Computed properties of Ba2RuAu (R3m)

Ba2RuAu was modelled from Ba2IrCu (R3m) by replacing Cu by Au, then replacing Ir by Ru.

VASP relaxed the cell in r2SCAN, with PBE PAW potentials (Ru_pv, Ba_sv_GW, Au), a 520 eV cutoff, Gaussian smearing of 0.1 eV. A copy was also relaxed with PBEsol (VASP) and the machine-learned potential PET-OMat-S.

Computing times, on virtual CPUs of a shared Intel Xeon server
Method | k-points | One run
r2SCAN (VASP) | 9×9×9 | not given
PBEsol (VASP) | 9×9×9 | not given
PET-OMat-S | n/a | under 1 s on 1 CPU
PBEsol+DMFT (w2dynamics) | 8×8×8 | 5.6 min on 8 CPUs
One run is the wall time to compute the 4-atom cell from scratch, at fixed geometry with those k-points, plus any analysis of its bands, orbitals and charges, which differs between methods. DMFT's k-points and times are for primitive cells, which can have fewer atoms, and one run covers its bands and all the iterations of its loop.

In a related crystal, the mean Fermi velocity still moved on a denser k-mesh. The Fermi velocity is from interpolated bands, which at times puts it 10 to 20% too low. The density of states is a broadened average over interpolated bands, and can be 20% or more from the value at the Fermi level itself.

Formation energy (eV/atom): r2SCAN gives −0.108, PBEsol gives −0.034, PET-OMat-S gives −0.050
Volume per atom (Å³): r2SCAN gives 39.04, PBEsol gives 36.57, PET-OMat-S gives 40.09
Density of states at E_F (states/eV per atom): r2SCAN gives 0.69, PBEsol gives 0.81
Mean Fermi velocity (10⁵ m/s): r2SCAN gives 2.7, PBEsol gives 2.5

It has no band gap in r2SCAN, and the states at the Fermi level are mainly Ru d. Dynamical mean-field theory (PBEsol+DMFT in w2dynamics; U = 4.7 eV and J = 0.62 eV on Ru d) describes the paramagnet at 600 K. Such results depend on U and J. The paramagnet is a Fermi liquid. It has a mass enhancement of 1.1 and no large unscreened d moment.

At 0 K, PET-OMat-S finds almost no stiffness against one strain.

data_Ba2RuAu
_symmetry_space_group_name_H-M 'R3m'
_symmetry_Int_Tables_number 160
_cell_length_a 4.53
_cell_length_b 4.53
_cell_length_c 26.361
_cell_angle_alpha 90
_cell_angle_beta 90
_cell_angle_gamma 120
loop_
_atom_site_label
_atom_site_fract_x
_atom_site_fract_y
_atom_site_fract_z
Au1 0 0 0.2525
Ba1 0 0 0.9981
Ba2 0 0 0.8402
Ru1 0 0 0.5859